Monoclinic ZnHgAs2P2 from first principles

This crystal was modelled from CdAsP (I212121) by replacing Cd by Zn, then making a 1 + 1 superlattice of Zn and Hg (100) planes (on the ordered crystal's own axes).

How was it computed?
Structure relaxed by r2SCAN in the program VASP. Also run on that structure: the hybrid HSE06 (VASP). Relaxed separately: PBEsol (VASP) and the machine-learned potential PET-OMAD-S.

Computing times, on virtual CPUs of a shared AMD EPYC server
Method | k-points | One run
r2SCAN (VASP) | 9×9×9 | not given
r2SCAN (GPAW) | 9×9×9 | 9.4 min on 8 CPUs
PBEsol (VASP) | 9×9×9 | not given
HSE06 (VASP) | 8×8×8 | not given
PET-OMAD-S | n/a | under 1 s on 1 CPU
One run is the wall time to compute the 6-atom cell from scratch, at fixed geometry with those k-points, plus any analysis of its bands, orbitals and charges, which differs between methods. HSE06 (VASP) takes its exact exchange from every second k-point along each axis.

Spin-orbit coupling is left out of the properties listed below, though the crystal holds Hg. The formation energy's elemental references include orthorhombic P. The density of states is a broadened average over interpolated bands, and can be 20% or more from the value at the Fermi level itself.

Where are the atoms?
data_ZnHgAs2P2
_symmetry_space_group_name_H-M 'C2'
_symmetry_Int_Tables_number 5
_cell_length_a 10.586
_cell_length_b 4.463
_cell_length_c 7.417
_cell_angle_alpha 90
_cell_angle_beta 130.99
_cell_angle_gamma 90
loop_
_atom_site_label
_atom_site_fract_x
_atom_site_fract_y
_atom_site_fract_z
P1 0.4248 0.2599 0.1652
As1 0.2402 0.4905 0.1896
Hg1 0 0.3886 0.5
Zn1 0 0.1107 0

What does the calculation predict?
Band gap (eV): r2SCAN gives 0.14, HSE06 gives 0.54, PBEsol gives 0.00
Formation energy (eV/atom): r2SCAN gives −0.051, PBEsol gives −0.009, PET-OMAD-S gives −0.007
Volume per atom (Å³): r2SCAN gives 22.04, PBEsol gives 21.38, PET-OMAD-S gives 21.35
Bulk modulus (GPa): PET-OMAD-S gives 49
Density of states within 0.4 eV of E_F (states/eV per atom): PBEsol gives 0.09

What is known of its stability?
At 0 K, PET-OMAD-S finds a vibration that is very soft or unstable.